Relaxed structures: Ca8Sb5Te

In Ca8Sb5Te, one Sb atom in 10 (site 1 of 2) was replaced by As, Sn or Pb. All runs used one cell of 28 atoms, in which the atoms and the lattice relaxed.

Ca8Sb5Te (I-4), relaxed in HSE06:
{"group": "I-4", "cell": {"a": 9.478, "c": 9.496}, "sites": [["Ca", "8g", 0.0723, 0.826, 0.6994], ["Ca", "8g", 0.0757, 0.6777, 0.0571], ["Sb", "2a", 0, 0, 0], ["Sb", "8g", 0.1277, 0.7488, 0.3783], ["Te", "2d", 0, 0.5, 0.75]]}

As substituting for Sb (site 1 of 2) in Ca8Sb5Te (I-4), 1 in 10, relaxed in r2SCAN:
{"group": "P-4", "cell": {"a": 9.413, "c": 9.473}, "sites": [["As", "1a", 0, 0, 0], ["Ca", "4h", 0.0712, 0.6898, 0.0562], ["Ca", "4h", 0.0724, 0.8285, 0.7047], ["Ca", "4h", 0.1776, 0.4241, 0.4439], ["Ca", "4h", 0.3263, 0.4264, 0.8014], ["Sb", "1d", 0.5, 0.5, 0.5], ["Sb", "4h", 0.1261, 0.7501, 0.3795], ["Sb", "4h", 0.2491, 0.3742, 0.1223], ["Te", "2g", 0, 0.5, 0.7506]]}

As substituting for Sb (site 1 of 2) in Ca8Sb5Te (I-4), 1 in 10, relaxed in PBEsol:
{"group": "P-4", "cell": {"a": 9.297, "c": 9.349}, "sites": [["As", "1a", 0, 0, 0], ["Ca", "4h", 0.0718, 0.6889, 0.0557], ["Ca", "4h", 0.0725, 0.8287, 0.7056], ["Ca", "4h", 0.177, 0.4238, 0.4448], ["Ca", "4h", 0.3263, 0.4264, 0.8009], ["Sb", "1d", 0.5, 0.5, 0.5], ["Sb", "4h", 0.126, 0.7501, 0.38], ["Sb", "4h", 0.249, 0.3751, 0.1224], ["Te", "2g", 0, 0.5, 0.751]]}

As substituting for Sb (site 1 of 2) in Ca8Sb5Te (I-4), 1 in 10, relaxed in HSE06:
{"group": "P-4", "cell": {"a": 9.419, "c": 9.485}, "sites": [["As", "1a", 0, 0, 0], ["Ca", "4h", 0.0715, 0.6894, 0.0566], ["Ca", "4h", 0.0722, 0.8284, 0.7054], ["Ca", "4h", 0.1773, 0.4238, 0.444], ["Ca", "4h", 0.3262, 0.4269, 0.8012], ["Sb", "1d", 0.5, 0.5, 0.5], ["Sb", "4h", 0.1264, 0.75, 0.3802], ["Sb", "4h", 0.2489, 0.3745, 0.1222], ["Te", "2g", 0, 0.5, 0.7506]]}

Sn substituting for Sb (site 1 of 2) in Ca8Sb5Te (I-4), 1 in 10, relaxed in r2SCAN:
{"group": "P-4", "cell": {"a": 9.497, "c": 9.472}, "sites": [["Ca", "4h", 0.0735, 0.8249, 0.692], ["Ca", "4h", 0.0785, 0.671, 0.0555], ["Ca", "4h", 0.1786, 0.4257, 0.4406], ["Ca", "4h", 0.3245, 0.4279, 0.7992], ["Sb", "1d", 0.5, 0.5, 0.5], ["Sb", "4h", 0.1282, 0.7497, 0.3732], ["Sb", "4h", 0.2469, 0.3656, 0.1195], ["Sn", "1a", 0, 0, 0], ["Te", "2g", 0, 0.5, 0.7457]]}

Sn substituting for Sb (site 1 of 2) in Ca8Sb5Te (I-4), 1 in 10, relaxed in PBEsol:
{"group": "P-4", "cell": {"a": 9.375, "c": 9.352}, "sites": [["Ca", "4h", 0.0738, 0.825, 0.6928], ["Ca", "4h", 0.0784, 0.6707, 0.0543], ["Ca", "4h", 0.1778, 0.4254, 0.4418], ["Ca", "4h", 0.3249, 0.4275, 0.7992], ["Sb", "1d", 0.5, 0.5, 0.5], ["Sb", "4h", 0.1277, 0.7497, 0.3732], ["Sb", "4h", 0.247, 0.3664, 0.1201], ["Sn", "1a", 0, 0, 0], ["Te", "2g", 0, 0.5, 0.7461]]}

Sn substituting for Sb (site 1 of 2) in Ca8Sb5Te (I-4), 1 in 10, relaxed in HSE06:
{"group": "P-4", "cell": {"a": 9.508, "c": 9.486}, "sites": [["Ca", "4h", 0.072, 0.8251, 0.6915], ["Ca", "4h", 0.0799, 0.669, 0.0566], ["Ca", "4h", 0.1784, 0.4247, 0.44], ["Ca", "4h", 0.3235, 0.4285, 0.7981], ["Sb", "1d", 0.5, 0.5, 0.5], ["Sb", "4h", 0.1286, 0.7486, 0.3739], ["Sb", "4h", 0.2458, 0.3627, 0.1181], ["Sn", "1a", 0, 0, 0], ["Te", "2g", 0, 0.5, 0.7463]]}

Pb substituting for Sb (site 1 of 2) in Ca8Sb5Te (I-4), 1 in 10, relaxed in r2SCAN:
{"group": "P-4", "cell": {"a": 9.505, "c": 9.48}, "sites": [["Ca", "4h", 0.0739, 0.8241, 0.6898], ["Ca", "4h", 0.0795, 0.6689, 0.0554], ["Ca", "4h", 0.1789, 0.4263, 0.4401], ["Ca", "4h", 0.3243, 0.4281, 0.7991], ["Pb", "1a", 0, 0, 0], ["Sb", "1d", 0.5, 0.5, 0.5], ["Sb", "4h", 0.1282, 0.75, 0.3721], ["Sb", "4h", 0.2465, 0.3646, 0.1192], ["Te", "2g", 0, 0.5, 0.7452]]}

Pb substituting for Sb (site 1 of 2) in Ca8Sb5Te (I-4), 1 in 10, relaxed in PBEsol:
{"group": "P-4", "cell": {"a": 9.385, "c": 9.361}, "sites": [["Ca", "4h", 0.0742, 0.8241, 0.6905], ["Ca", "4h", 0.0794, 0.6685, 0.0542], ["Ca", "4h", 0.1782, 0.426, 0.4414], ["Ca", "4h", 0.3248, 0.4276, 0.7992], ["Pb", "1a", 0, 0, 0], ["Sb", "1d", 0.5, 0.5, 0.5], ["Sb", "4h", 0.1278, 0.75, 0.372], ["Sb", "4h", 0.2468, 0.3654, 0.1199], ["Te", "2g", 0, 0.5, 0.7456]]}

Pb substituting for Sb (site 1 of 2) in Ca8Sb5Te (I-4), 1 in 10, relaxed in HSE06:
{"group": "P-4", "cell": {"a": 9.517, "c": 9.497}, "sites": [["Ca", "4h", 0.0721, 0.8244, 0.6893], ["Ca", "4h", 0.081, 0.6666, 0.0569], ["Ca", "4h", 0.1788, 0.4251, 0.4396], ["Ca", "4h", 0.3233, 0.4288, 0.7979], ["Pb", "1a", 0, 0, 0], ["Sb", "1d", 0.5, 0.5, 0.5], ["Sb", "4h", 0.1287, 0.7486, 0.3731], ["Sb", "4h", 0.2453, 0.3614, 0.1177], ["Te", "2g", 0, 0.5, 0.746]]}
